Relaxed structures: Al7As2Sb5

One point defect at a time was put into Al7As2Sb5: Sb-on-Al antisite (site 7 of 7); As-on-Sb antisite (site 2 of 5); Sb vacancy (site 4 of 5). The perfect cell has 42 atoms. Its lattice was held, and the atoms relaxed.

Al7As2Sb5 (P1), relaxed in r2SCAN:
42
Lattice="-6.4042 3.6967 -0.0008 -0.0005 7.3926 -0.0013 -0.0007 2.4684 -24.4319" pbc="T T T"
Sb 0 2.468 -21.999
Sb -2.135 6.164 -21.999
Sb -4.27 9.861 -22
Al -2.135 3.7 -21.058
Al -4.27 7.396 -21.058
Al -0.001 7.396 -21.058
Sb -2.136 3.699 -18.391
Sb -4.271 7.396 -18.392
Sb -0.002 7.396 -18.392
Al -2.137 8.628 -17.45
Al -4.271 4.932 -17.45
Al -0.002 4.931 -17.449
Sb -4.269 4.931 -14.782
Sb -6.404 8.628 -14.783
Sb -2.135 8.628 -14.783
Al -6.404 6.163 -13.841
Al -2.134 6.163 -13.84
Al -4.269 9.86 -13.841
Sb 0 2.466 -11.174
Sb -2.135 6.162 -11.175
Sb -4.27 9.859 -11.175
Al -2.135 3.698 -10.228
Al -4.27 7.394 -10.228
Al -0.001 7.394 -10.228
As -2.136 3.698 -7.759
As -4.271 7.394 -7.76
As -0.001 7.394 -7.759
Al -4.27 4.93 -7.039
Al -0.001 4.93 -7.039
Al -2.136 8.626 -7.039
Sb -4.27 4.929 -4.371
Sb 0 4.929 -4.371
Sb -2.135 8.626 -4.372
Al 0 2.465 -3.425
Al -2.135 6.161 -3.425
Al -4.27 9.858 -3.426
As 0 2.464 -0.955
As -2.135 6.161 -0.956
As -4.27 9.857 -0.957
Al -2.135 3.697 -0.237
Al -4.27 7.393 -0.237
Al 0 7.393 -0.237

Al7As2Sb5 (P1), relaxed in PBEsol:
42
Lattice="-6.3871 3.6885 0 -0.0004 7.3763 0.0003 -0.0007 2.4576 -24.3489" pbc="T T T"
Sb -0.003 2.458 -21.927
Sb -2.132 6.146 -21.927
Sb -4.261 9.834 -21.927
Al -2.127 3.687 -20.987
Al -4.256 7.376 -20.987
Al -6.386 11.064 -20.987
Sb -2.132 3.687 -18.33
Sb -4.261 7.375 -18.33
Sb -0.003 7.375 -18.329
Al -4.256 4.917 -17.39
Al -6.385 8.605 -17.39
Al -2.127 8.605 -17.39
Sb -4.261 4.917 -14.732
Sb -0.003 4.917 -14.732
Sb -2.132 8.605 -14.732
Al -6.385 6.147 -13.792
Al -2.127 6.147 -13.792
Al -4.256 9.835 -13.792
Sb -0.003 2.458 -11.135
Sb -2.132 6.146 -11.135
Sb -4.261 9.835 -11.135
Al -2.127 3.688 -10.191
Al -4.256 7.376 -10.191
Al -6.385 11.064 -10.191
As -2.131 3.688 -7.725
As -4.26 7.376 -7.725
As -0.002 7.376 -7.725
Al -4.257 4.918 -7.016
Al -6.386 8.606 -7.016
Al -2.128 8.606 -7.016
Sb -4.261 4.917 -4.356
Sb -0.003 4.917 -4.356
Sb -2.132 8.605 -4.356
Al -6.385 6.147 -3.412
Al -2.127 6.147 -3.412
Al -4.256 9.835 -3.412
As -0.001 2.459 -0.946
As -2.131 6.147 -0.946
As -4.26 9.835 -0.946
Al -2.128 3.688 -0.239
Al -4.257 7.377 -0.239
Al -6.386 11.065 -0.239

Al7As2Sb5 (P1), relaxed in r2SCAN+D3(BJ)-ATM:
42
Lattice="-6.3769 3.684 0.001 -0.0004 7.3672 0.0023 -0.0007 2.4483 -24.3292" pbc="T T T"
Sb 0 2.449 -21.908
Sb -2.126 6.133 -21.907
Sb -4.252 9.816 -21.906
Al -2.126 3.677 -20.969
Al -4.252 7.361 -20.968
Al -0.001 7.361 -20.968
Sb -2.128 3.678 -18.314
Sb -4.253 7.362 -18.313
Sb -0.002 7.361 -18.313
Al -4.253 4.906 -17.375
Al -0.002 4.906 -17.375
Al -2.128 8.59 -17.374
Sb -4.25 4.907 -14.719
Sb -6.376 8.591 -14.718
Sb -2.125 8.591 -14.718
Al -6.376 6.136 -13.78
Al -2.125 6.136 -13.779
Al -4.25 9.819 -13.778
Sb -0.001 2.452 -11.126
Sb -2.126 6.136 -11.125
Sb -4.252 9.82 -11.124
Al -2.126 3.681 -10.182
Al -4.252 7.364 -10.181
Al -0.001 7.364 -10.18
As -2.127 3.681 -7.721
As -4.253 7.365 -7.72
As -0.002 7.365 -7.72
Al -4.252 4.91 -7.008
Al -0.001 4.909 -7.008
Al -2.127 8.593 -7.007
Sb -4.251 4.911 -4.351
Sb 0 4.91 -4.351
Sb -2.126 8.594 -4.35
Al 0 2.455 -3.408
Al -2.126 6.138 -3.407
Al -4.252 9.822 -3.406
As 0 2.455 -0.948
As -2.125 6.139 -0.947
As -4.251 9.822 -0.946
Al -2.125 3.684 -0.236
Al -4.251 7.367 -0.235
Al -6.377 11.051 -0.234

A neutral Sb-on-Al antisite (site 7 of 7) in Al7As2Sb5 (P1), 42-atom cell, spin-polarized, relaxed in r2SCAN:
42
Lattice="-6.404 3.6963 -0.0006 0 7.3926 -0.0013 0 2.4684 -24.4319" pbc="T T T"
Sb -2.136 6.364 -22.175
Sb -6.272 6.105 -22.134
Sb -4.405 9.801 -22.137
Sb -2.137 3.741 -20.981
Al -4.263 7.412 -21.047
Al -0.008 7.411 -21.047
Sb -4.265 7.359 -18.378
Sb -0.001 7.359 -18.378
Sb -2.132 3.646 -17.967
Al -4.314 4.92 -17.351
Al -6.356 8.616 -17.351
Al -2.133 8.526 -17.336
Sb -4.297 4.934 -14.704
Sb -6.374 8.63 -14.704
Sb -2.134 8.574 -14.692
Al -0.018 2.465 -13.779
Al -2.134 6.122 -13.774
Al -4.25 9.858 -13.78
Sb -0.009 2.462 -11.132
Sb -2.134 6.142 -11.129
Sb -4.259 9.855 -11.133
Al -2.134 3.69 -10.186
Al -4.27 7.386 -10.216
Al -6.402 11.083 -10.216
As -4.271 7.396 -7.76
As -6.403 11.093 -7.761
As -2.135 3.703 -7.738
Al -4.272 4.935 -7.062
Al -6.401 8.631 -7.062
Al -2.135 8.629 -7.075
Sb -4.271 4.942 -4.407
Sb 0 4.942 -4.407
Sb -2.135 8.64 -4.427
Al -0.006 2.474 -3.49
Al -2.135 6.185 -3.498
Al -4.265 9.867 -3.491
As -0.006 2.482 -1.03
As -2.136 6.194 -1.041
As -4.265 9.875 -1.03
Al -2.136 3.73 -0.392
Al -4.273 7.411 -0.371
Al -6.403 11.107 -0.371

A neutral Sb-on-Al antisite (site 7 of 7) in Al7As2Sb5 (P1), 42-atom cell, spin-polarized, relaxed in PBEsol:
42
Lattice="-6.3869 3.6881 0.0002 0 7.3763 0.0003 0 2.4576 -24.3489" pbc="T T T"
Sb -6.255 6.083 -22.06
Sb -2.13 6.336 -22.099
Sb -4.394 9.77 -22.063
Al -4.252 7.387 -20.972
Al -0.008 7.387 -20.972
Sb -2.132 3.721 -20.907
Sb -4.254 7.344 -18.317
Sb 0 7.344 -18.317
Sb -2.126 3.643 -17.921
Al -4.306 4.914 -17.295
Al -2.127 8.506 -17.281
Al -6.334 8.603 -17.294
Sb -4.285 4.931 -14.657
Sb -6.358 8.619 -14.657
Sb -2.128 8.564 -14.645
Al -0.019 2.468 -13.734
Al -2.128 6.114 -13.727
Al -4.237 9.844 -13.733
Sb -0.01 2.456 -11.095
Sb -2.129 6.127 -11.09
Sb -4.247 9.833 -11.094
Al -4.259 7.369 -10.179
Al -6.385 11.057 -10.179
Al -2.128 3.682 -10.146
As -2.129 3.693 -7.7
As -4.26 7.378 -7.725
As -6.385 11.067 -7.725
Al -2.129 8.607 -7.053
Al -4.261 4.922 -7.039
Al -6.384 8.611 -7.038
Sb -4.26 4.924 -4.389
Sb 0 4.924 -4.389
Sb -2.13 8.613 -4.411
Al -0.007 2.462 -3.475
Al -2.13 6.164 -3.481
Al -4.253 9.838 -3.475
As -0.003 2.47 -1.016
As -2.13 6.168 -1.025
As -4.257 9.847 -1.015
Al -2.13 3.708 -0.395
Al -4.258 7.389 -0.374
Al -0.003 7.39 -0.372

A neutral Sb-on-Al antisite (site 7 of 7) in Al7As2Sb5 (P1), 42-atom cell, spin-polarized, relaxed in r2SCAN+D3(BJ)-ATM:
42
Lattice="-6.3767 3.6836 0.0011 0 7.3672 0.0023 0 2.4483 -24.3292" pbc="T T T"
Sb -2.126 6.334 -22.086
Sb -6.252 6.082 -22.04
Sb -4.379 9.765 -22.04
Al -4.245 7.381 -20.959
Al -0.008 7.381 -20.959
Sb -2.127 3.726 -20.875
Sb -4.247 7.318 -18.303
Sb -0.001 7.317 -18.303
Sb -2.123 3.616 -17.871
Al -4.298 4.889 -17.278
Al -2.124 8.476 -17.259
Al -6.326 8.572 -17.276
Sb -4.281 4.908 -14.641
Sb -2.125 8.531 -14.625
Sb -6.345 8.592 -14.64
Al -0.02 2.448 -13.722
Al -2.125 6.087 -13.714
Al -4.23 9.815 -13.719
Sb -0.01 2.448 -11.085
Sb -2.125 6.113 -11.079
Sb -4.24 9.815 -11.083
Al -4.252 7.355 -10.171
Al -6.375 11.039 -10.17
Al -2.125 3.672 -10.14
As -2.126 3.687 -7.701
As -4.252 7.367 -7.723
As -6.375 11.051 -7.722
Al -4.254 4.915 -7.033
Al -6.374 8.599 -7.032
Al -2.126 8.596 -7.045
Sb -4.252 4.925 -4.388
Sb 0 4.925 -4.388
Sb -2.126 8.611 -4.408
Al -0.006 2.466 -3.476
Al -2.126 6.166 -3.483
Al -4.247 9.834 -3.473
As -0.006 2.476 -1.023
As -2.126 6.176 -1.034
As -4.248 9.843 -1.02
Al -2.126 3.718 -0.389
Al -4.252 7.389 -0.363
Al -0.001 7.39 -0.362

A neutral As-on-Sb antisite (site 2 of 5) in Al7As2Sb5 (P1), 42-atom cell, relaxed in r2SCAN:
42
Lattice="-6.404 3.6963 -0.0006 0 7.3926 -0.0013 0 2.4684 -24.4319" pbc="T T T"
Sb -0.001 2.468 -21.992
Sb -2.135 6.165 -21.983
Sb -4.269 9.86 -21.993
Al -2.135 3.697 -21.036
Al -4.273 7.398 -21.037
Al -6.4 11.094 -21.037
Sb -2.135 3.688 -18.359
Sb -4.279 7.401 -18.36
Sb -6.394 11.097 -18.36
Al -4.254 4.94 -17.406
Al -0.015 4.94 -17.406
Al -2.135 8.61 -17.407
Sb -4.243 4.946 -14.728
Sb -0.026 4.946 -14.728
Sb -2.135 8.597 -14.73
Al 0 2.467 -13.828
Al -4.269 9.859 -13.829
Al -2.135 6.163 -13.669
Sb 0 2.466 -11.169
As -2.135 6.162 -11.156
Sb -4.269 9.859 -11.17
Al -2.135 3.821 -10.294
Al -4.163 7.333 -10.295
Al -0.106 7.333 -10.295
As -2.135 3.717 -7.816
As -4.253 7.385 -7.817
As -0.016 7.385 -7.817
Al -4.272 4.929 -7.081
Al -6.401 8.625 -7.082
Al -2.135 8.629 -7.082
Sb -4.275 4.926 -4.403
Sb -6.398 8.622 -4.404
Sb -2.135 8.631 -4.404
Al -2.135 6.16 -3.457
Al -0.001 2.465 -3.441
Al -4.269 9.858 -3.442
As -0.001 2.465 -0.965
As -2.135 6.16 -0.976
As -4.269 9.857 -0.966
Al -2.135 3.698 -0.234
Al -4.268 7.392 -0.24
Al -0.001 7.392 -0.24

A neutral As-on-Sb antisite (site 2 of 5) in Al7As2Sb5 (P1), 42-atom cell, relaxed in PBEsol:
42
Lattice="-6.3869 3.6881 0.0002 0 7.3763 0.0003 0 2.4576 -24.3489" pbc="T T T"
Sb -0.001 2.457 -21.921
Sb -2.129 6.147 -21.909
Sb -4.257 9.833 -21.92
Al -2.129 3.684 -20.965
Al -4.262 7.377 -20.965
Al -6.383 11.065 -20.965
Sb -2.129 3.674 -18.298
Sb -4.269 7.381 -18.298
Sb -6.375 11.07 -18.297
Al -4.242 4.926 -17.346
Al -0.016 4.926 -17.346
Al -2.129 8.586 -17.347
Sb -4.23 4.933 -14.678
Sb -0.028 4.933 -14.678
Sb -2.129 8.573 -14.679
Al 0 2.459 -13.782
Al -4.258 9.835 -13.781
Al -2.129 6.147 -13.62
Sb 0 2.458 -11.129
As -2.129 6.146 -11.116
Sb -4.258 9.834 -11.129
Al -2.129 3.809 -10.258
Al -4.153 7.315 -10.258
Al -0.105 7.315 -10.258
As -2.129 3.706 -7.783
As -4.242 7.367 -7.784
As -0.016 7.367 -7.784
Al -4.261 4.916 -7.058
Al -6.384 8.604 -7.058
Al -2.129 8.609 -7.058
Sb -4.265 4.914 -4.389
Sb -6.38 8.602 -4.389
Sb -2.129 8.612 -4.389
Al -0.001 2.459 -3.428
Al -2.129 6.146 -3.446
Al -4.257 9.835 -3.427
As -0.001 2.459 -0.955
As -2.129 6.146 -0.968
As -4.257 9.835 -0.955
Al -2.129 3.69 -0.234
Al -4.256 7.375 -0.241
Al -0.002 7.375 -0.241

A neutral As-on-Sb antisite (site 2 of 5) in Al7As2Sb5 (P1), 42-atom cell, relaxed in r2SCAN+D3(BJ)-ATM:
42
Lattice="-6.3767 3.6836 0.0011 0 7.3672 0.0023 0 2.4483 -24.3292" pbc="T T T"
Sb -0.001 2.448 -21.902
Sb -2.126 6.133 -21.891
Sb -4.25 9.816 -21.899
Al -2.126 3.674 -20.948
Al -4.255 7.362 -20.946
Al -6.373 11.046 -20.945
Sb -2.126 3.667 -18.282
Sb -4.261 7.367 -18.281
Sb -6.366 11.051 -18.28
Al -4.236 4.915 -17.331
Al -0.015 4.915 -17.331
Al -2.126 8.573 -17.33
Sb -4.224 4.923 -14.665
Sb -0.027 4.923 -14.665
Sb -2.126 8.559 -14.665
Al 0 2.452 -13.769
Al -4.251 9.819 -13.767
Al -2.126 6.136 -13.607
Sb 0 2.452 -11.12
As -2.126 6.136 -11.106
Sb -4.251 9.82 -11.118
Al -2.126 3.803 -10.248
Al -4.145 7.303 -10.247
Al -0.106 7.303 -10.247
As -2.126 3.7 -7.779
As -4.235 7.355 -7.779
As -0.016 7.355 -7.779
Al -4.254 4.908 -7.051
Al -6.374 8.591 -7.05
Al -2.126 8.596 -7.05
Sb -4.257 4.907 -4.384
Sb -6.371 8.591 -4.383
Sb -2.126 8.6 -4.383
Al -0.001 2.455 -3.425
Al -2.126 6.138 -3.439
Al -4.251 9.822 -3.422
As -0.001 2.456 -0.958
As -2.126 6.138 -0.968
As -4.25 9.823 -0.955
Al -2.126 3.685 -0.233
Al -4.25 7.366 -0.237
Al -0.001 7.366 -0.237

A neutral Sb vacancy (site 4 of 5) in Al7As2Sb5 (P1), 42-atom cell, spin-polarized, relaxed in r2SCAN:
41
Lattice="-6.404 3.6963 -0.0006 0 7.3926 -0.0013 0 2.4684 -24.4319" pbc="T T T"
Sb -2.291 6.194 -21.904
Sb -4.371 9.985 -21.902
Sb -0.255 2.617 -21.728
Al -4.398 7.505 -21.003
Al -0.157 7.456 -21.002
Al -2.417 3.866 -20.58
Sb -4.081 7.441 -18.368
Sb -6.348 10.904 -18.369
Al -3.866 4.699 -17.931
Al -0.117 4.537 -17.519
Al -1.853 8.919 -17.516
Sb -4.104 4.834 -15.109
Sb -6.312 8.534 -14.855
Sb -2.01 8.591 -14.853
Al -6.226 6.059 -13.952
Al -2.062 6.075 -13.965
Al -4.16 9.837 -13.967
Sb -6.326 6.116 -11.255
Sb -2.095 6.137 -11.265
Sb -4.231 9.836 -11.266
Al -2.083 3.666 -10.309
Al -4.221 7.375 -10.276
Al -6.365 11.059 -10.274
As -2.121 3.689 -7.808
As -4.257 7.394 -7.786
As -6.398 11.081 -7.782
Al -4.262 4.927 -7.048
Al -6.402 8.62 -7.04
Al -2.132 8.627 -7.03
Sb -4.305 4.957 -4.351
Sb -0.044 4.947 -4.345
Sb -2.184 8.656 -4.326
Al -0.04 2.486 -3.364
Al -2.175 6.188 -3.365
Al -4.335 9.896 -3.363
As -0.066 2.514 -0.871
As -2.21 6.198 -0.873
As -4.383 9.925 -0.87
Al -2.224 3.714 -0.152
Al -4.327 7.465 -0.151
Al -0.132 7.471 -0.053

A neutral Sb vacancy (site 4 of 5) in Al7As2Sb5 (P1), 42-atom cell, spin-polarized, relaxed in PBEsol (doubtful):
41
Lattice="-6.3869 3.6881 0.0002 0 7.3763 0.0003 0 2.4576 -24.3489" pbc="T T T"
Sb -2.266 6.142 -21.794
Sb -4.315 9.965 -21.791
Sb -0.25 2.608 -21.625
Al -0.138 7.429 -20.914
Al -4.368 7.477 -20.915
Al -2.379 3.841 -20.401
Sb -4.062 7.446 -18.285
Sb -6.348 10.854 -18.284
Al -3.865 4.691 -17.875
Al -0.192 4.459 -17.523
Al -1.83 8.986 -17.515
Sb -4.117 4.832 -15.085
Sb -6.319 8.512 -14.857
Sb -2.018 8.585 -14.851
Al -2.071 6.07 -13.952
Al -4.169 9.816 -13.955
Al -6.231 6.053 -13.919
Sb -2.102 6.131 -11.254
Sb -4.238 9.815 -11.255
Sb -6.321 6.106 -11.228
Al -2.093 3.662 -10.295
Al -4.219 7.364 -10.251
Al -6.361 11.035 -10.247
As -2.121 3.68 -7.791
As -4.248 7.378 -7.76
As -6.386 11.056 -7.754
Al -4.252 4.915 -7.029
Al -0.002 4.911 -7.019
Al -2.128 8.609 -7.003
Sb -4.285 4.942 -4.334
Sb -0.038 4.929 -4.326
Sb -2.17 8.632 -4.299
Al -0.028 2.475 -3.336
Al -2.16 6.166 -3.338
Al -4.318 9.871 -3.338
As -0.044 2.502 -0.842
As -2.187 6.169 -0.843
As -4.361 9.897 -0.844
Al -2.201 3.687 -0.125
Al -4.29 7.445 -0.123
Al -0.118 0.071 -0.026

A neutral Sb vacancy (site 4 of 5) in Al7As2Sb5 (P1), 42-atom cell, spin-polarized, relaxed in r2SCAN+D3(BJ)-ATM:
41
Lattice="-6.3767 3.6836 0.0011 0 7.3672 0.0023 0 2.4483 -24.3292" pbc="T T T"
Sb -2.31 6.165 -21.82
Sb -4.374 9.955 -21.819
Sb -0.294 2.614 -21.628
Al -0.184 7.429 -20.929
Al -4.407 7.481 -20.931
Al -2.45 3.86 -20.468
Sb -4.077 7.361 -18.304
Sb -6.289 10.899 -18.299
Al -3.755 4.621 -17.917
Al -0.049 4.621 -17.403
Al -1.901 8.8 -17.414
Sb -4.05 4.793 -15.083
Sb -6.256 8.496 -14.755
Sb -1.983 8.537 -14.765
Al -6.158 6.008 -13.912
Al -2.045 6.028 -13.89
Al -4.114 9.806 -13.887
Sb -6.285 6.083 -11.221
Sb -2.077 6.104 -11.207
Sb -4.2 9.795 -11.205
Al -2.058 3.641 -10.26
Al -4.197 7.339 -10.227
Al -6.329 11.015 -10.222
As -2.106 3.669 -7.77
As -4.237 7.362 -7.747
As -6.369 11.038 -7.741
Al -4.241 4.905 -7.018
Al -6.373 8.586 -7.005
Al -2.122 8.593 -6.995
Sb -4.295 4.941 -4.333
Sb -0.053 4.931 -4.325
Sb -2.186 8.628 -4.305
Al -0.05 2.478 -3.349
Al -2.175 6.169 -3.348
Al -4.328 9.866 -3.341
As -0.085 2.51 -0.867
As -2.218 6.184 -0.866
As -4.386 9.899 -0.858
Al -2.233 3.71 -0.155
Al -4.329 7.446 -0.154
Al -0.154 7.454 -0.042
